Relaxed structures: Ba6RhSb2

One point defect at a time was put into Ba6RhSb2: Ba vacancy (11-fold site); Sb interstitial; H interstitial. The perfect cell has 27 atoms. Its lattice was held, and the atoms relaxed.

A neutral Sb interstitial in Ba6RhSb2 (P31m), 27-atom cell, relaxed in PBEsol:
28
Lattice="-4.4541 -7.7147 4.8166 8.9081 0 4.8166 -4.4541 7.7147 4.8166" pbc="T T T"
Ba 1.029 1.731 2.195
Ba -2.13 -0.08 2.368
Ba 3.907 -0.059 4.711
Rh -0.186 0.026 4.75
Ba -1.875 -3.146 4.801
Ba -1.791 2.912 4.844
Rh -4.334 7.449 4.97
Ba 1.125 -2.073 6.482
Sb 0.021 -5.306 7.094
Ba 1.087 1.689 7.123
Sb -4.488 -2.688 7.209
Ba -2.216 -0.133 7.25
Sb 4.454 2.427 7.237
Sb 0.08 5.061 7.15
Ba -3.34 5.718 7.21
Sb 4.421 -2.526 7.268
Sb -4.386 2.482 7.319
Ba -1.986 -3.65 9.548
Sb 0.174 -1.184 9.485
Ba 2.282 -4.163 9.582
Ba -1.636 3.124 9.63
Ba -5.156 -0.145 9.664
Ba 3.531 0.004 9.7
Ba 2.424 4.13 9.705
Rh 0.535 1.345 9.941
Ba -1.981 -0.09 12.021
Ba 1.137 1.937 12.53
Ba 1.103 -2.1 12.553

A neutral H interstitial in Ba6RhSb2 (P31m), 27-atom cell, relaxed in PBEsol:
28
Lattice="-4.4541 -7.7147 4.8166 8.9081 0 4.8166 -4.4541 7.7147 4.8166" pbc="T T T"
Ba -2.08 0.005 2.342
Ba 1.038 1.807 2.345
Ba 1.074 -1.856 2.57
Ba -1.924 3.33 4.736
H -3.475 5.976 4.735
Rh -4.321 7.478 4.734
Ba -1.876 -3.233 4.764
Rh -0.028 0.041 4.771
Ba 3.743 0.009 4.763
Sb -0.013 -5.164 7.131
Sb -4.472 -2.571 7.108
Sb 4.48 -2.57 7.131
Ba 1.049 -1.816 7.117
Ba -2.124 0.011 7.142
Ba 1.053 1.844 7.14
Sb 4.464 2.588 7.106
Sb -4.465 2.568 7.173
Sb 0.011 5.151 7.172
Ba 2.614 -4.524 9.514
Ba -1.905 -3.235 9.515
Ba -5.339 -0.07 9.546
Ba 3.757 0.033 9.514
Rh -0.045 0.081 9.509
Ba 2.732 4.586 9.545
Ba -1.807 3.132 9.58
Ba 1.051 -1.816 11.714
Ba -2.111 -0.004 11.94
Ba 1.062 1.83 11.941
